Relaxed structures: Y2IrNi

Films of Y2IrNi with (010) faces were cut to different thicknesses. Each has the bulk's composition, and bare surfaces. Indices refer to the conventional cell of the ordered crystal (P21/m). The in-plane lattice was held at the bulk's, and all atoms relaxed.

Y2IrNi (P21/m), relaxed in r2SCAN+rVV10:
{"group": "P2_1/m", "cell": {"a": 5.596, "b": 4.052, "c": 7.735, "beta": 110.23}, "sites": [["Ir", "2e", 0.3573, 0.25, 0.716], ["Ni", "2e", 0.3528, 0.25, 0.2113], ["Y", "2e", 0.2121, 0.75, 0.4311], ["Y", "2e", 0.2145, 0.75, 0.9257]]}

The (010) surface of Y2IrNi (P21/m), 4.1 Å film, relaxed in r2SCAN:
8
Lattice="7.7741 0.0009 0 -1.9458 5.2679 0 0 0 15.0256" pbc="T T F"
Y -1.005 4.029 6.511
Y 2.933 4.196 6.502
Ni 1.058 1.52 6.686
Ir 4.832 1.843 6.861
Ir 0.996 3.426 8.165
Ni 4.771 3.749 8.339
Y 2.895 1.073 8.523
Y 6.833 1.24 8.515

The (010) surface of Y2IrNi (P21/m), 4.1 Å film, relaxed in PBEsol:
8
Lattice="7.6422 0 0 -1.9135 5.2041 0 0 0 15.0256" pbc="T T F"
Y -0.981 3.975 6.49
Y 2.896 4.107 6.512
Ni 0.973 1.521 6.689
Ir 4.761 1.782 6.82
Ir 0.967 3.423 8.205
Ni 4.756 3.683 8.337
Y 2.833 1.097 8.513
Y 6.71 1.229 8.536

The (010) surface of Y2IrNi (P21/m), 4.1 Å film, relaxed in r2SCAN+rVV10:
8
Lattice="7.7349 0.0012 0 -1.9358 5.2501 0 0 0 15.0256" pbc="T T F"
Y -1.001 4.009 6.517
Y 2.903 4.191 6.474
Ni 1.11 1.508 6.687
Ir 4.799 1.848 6.857
Ir 1 3.403 8.168
Ni 4.689 3.744 8.338
Y 6.8 1.242 8.509
Y 2.896 1.06 8.552

The (010) surface of Y2IrNi (P21/m), 6.1 Å film, relaxed in r2SCAN:
12
Lattice="7.7741 0.0009 0 -1.9458 5.2679 0 0 0 17.0511" pbc="T T F"
Y 2.949 4.085 6.528
Ir 4.877 1.912 6.561
Y -1.005 4.042 6.608
Ni 0.945 1.868 6.688
Y 3.028 1.128 8.526
Y 6.696 1.144 8.526
Ir 1.009 3.446 8.526
Ni 4.817 3.551 8.526
Ni 0.945 1.868 10.363
Y -1.005 4.042 10.443
Ir 4.877 1.912 10.49
Y 2.949 4.085 10.523

The (010) surface of Y2IrNi (P21/m), 6.1 Å film, relaxed in PBEsol:
12
Lattice="7.6422 0 0 -1.9135 5.2041 0 0 0 17.0511" pbc="T T F"
Y 2.896 4.05 6.533
Ir 4.796 1.875 6.56
Y -0.987 4.007 6.609
Ni 0.928 1.825 6.676
Y 2.968 1.118 8.526
Y 6.592 1.132 8.526
Ir 0.99 3.407 8.526
Ni 4.734 3.506 8.526
Ni 0.928 1.825 10.375
Y -0.987 4.007 10.442
Ir 4.796 1.875 10.491
Y 2.896 4.05 10.518

The (010) surface of Y2IrNi (P21/m), 6.1 Å film, relaxed in r2SCAN+rVV10:
12
Lattice="7.7349 0.0012 0 -1.9358 5.2501 0 0 0 17.0511" pbc="T T F"
Y 2.933 4.077 6.524
Ir 4.852 1.904 6.566
Y -0.999 4.032 6.6
Ni 0.941 1.858 6.685
Y 3.006 1.124 8.526
Y 6.669 1.138 8.526
Ir 1.002 3.433 8.526
Ni 4.794 3.536 8.526
Ni 0.941 1.858 10.366
Ir 4.852 1.904 10.485
Y -0.999 4.032 10.451
Y 2.933 4.077 10.527

The (010) surface of Y2IrNi (P21/m), 8.1 Å film, relaxed in r2SCAN:
16
Lattice="7.7741 0.0009 0 -1.9458 5.2679 0 0 0 19.0767" pbc="T T F"
Y 2.965 4.002 6.536
Ir 4.924 1.813 6.64
Y -1.008 3.936 6.569
Ni 0.841 1.627 6.667
Ir 1.016 3.349 8.404
Y 2.965 1.053 8.479
Y 6.743 1.07 8.587
Ni 4.813 3.394 8.576
Ni 1.016 1.875 10.501
Y -0.915 4.199 10.49
Y 2.864 4.216 10.598
Ir 4.812 1.92 10.672
Ir 0.904 3.455 12.437
Ni 4.987 3.642 12.41
Y 2.863 1.267 12.541
Y 6.837 1.333 12.508

The (010) surface of Y2IrNi (P21/m), 8.1 Å film, relaxed in PBEsol:
16
Lattice="7.6422 0 0 -1.9135 5.2041 0 0 0 19.0767" pbc="T T F"
Y 2.927 3.949 6.53
Ir 4.869 1.758 6.621
Y -0.997 3.898 6.581
Ni 0.781 1.603 6.662
Ir 1.013 3.312 8.415
Y 2.919 1.039 8.468
Y 6.623 1.056 8.6
Ni 4.72 3.353 8.571
Ni 1.008 1.851 10.506
Y -0.894 4.148 10.477
Y 2.81 4.165 10.609
Ir 4.716 1.892 10.662
Ni 4.948 3.601 12.415
Y 2.802 1.255 12.546
Y 6.726 1.306 12.496
Ir 0.86 3.446 12.456

The (010) surface of Y2IrNi (P21/m), 8.1 Å film, relaxed in r2SCAN+rVV10:
16
Lattice="7.7349 0.0012 0 -1.9358 5.2501 0 0 0 19.0767" pbc="T T F"
Y 2.951 3.991 6.53
Ir 4.904 1.804 6.644
Y -1.002 3.927 6.566
Ni 0.833 1.623 6.669
Ir 1.013 3.339 8.41
Y 2.948 1.05 8.482
Y 6.711 1.066 8.592
Ni 4.788 3.383 8.576
Ni 1.011 1.868 10.5
Y -0.912 4.185 10.484
Y 2.851 4.201 10.595
Ir 4.786 1.913 10.667
Ir 0.895 3.447 12.433
Ni 4.966 3.628 12.408
Y 2.848 1.26 12.546
Y 6.801 1.325 12.511
